Relaxed structures: YGe2TaO8

In YGe2TaO8, a fraction x of the Ge atoms was replaced by Si. Every composition used one cell of 12 atoms with 2 of these sites, and the atoms and the lattice relaxed.

YGe2TaO8 (I-4), relaxed in LDA (GPAW):
{"group": "I-4", "cell": {"a": 4.833, "c": 10.534}, "sites": [["Ge", "2a", 0, 0, 0], ["Ge", "2c", 0, 0.5, 0.25], ["O", "8g", 0.1611, 0.2344, 0.3403], ["O", "8g", 0.1883, 0.7283, 0.9247], ["Ta", "2b", 0, 0, 0.5], ["Y", "2d", 0, 0.5, 0.75]]}

YSiGeTaO8 (I-4), relaxed in LDA (GPAW):
{"group": "I-4", "cell": {"a": 4.772, "c": 10.524}, "sites": [["Ge", "2a", 0, 0, 0], ["O", "8g", 0.1531, 0.2503, 0.3352], ["O", "8g", 0.1822, 0.718, 0.9271], ["Si", "2c", 0, 0.5, 0.25], ["Ta", "2b", 0, 0, 0.5], ["Y", "2d", 0, 0.5, 0.75]]}

YSi2TaO8 (I-4), relaxed in PBEsol (VASP):
{"group": "I-4", "cell": {"a": 4.737, "c": 10.576}, "sites": [["O", "8g", 0.1432, 0.2425, 0.3346], ["O", "8g", 0.1716, 0.7352, 0.9308], ["Si", "2a", 0, 0, 0], ["Si", "2c", 0, 0.5, 0.25], ["Ta", "2b", 0, 0, 0.5], ["Y", "2d", 0, 0.5, 0.75]]}

YSi2TaO8 (I-4), relaxed in LDA (GPAW):
{"group": "I-4", "cell": {"a": 4.704, "c": 10.463}, "sites": [["O", "8g", 0.1447, 0.2417, 0.3352], ["O", "8g", 0.1726, 0.7343, 0.9301], ["Si", "2a", 0, 0, 0], ["Si", "2c", 0, 0.5, 0.25], ["Ta", "2b", 0, 0, 0.5], ["Y", "2d", 0, 0.5, 0.75]]}
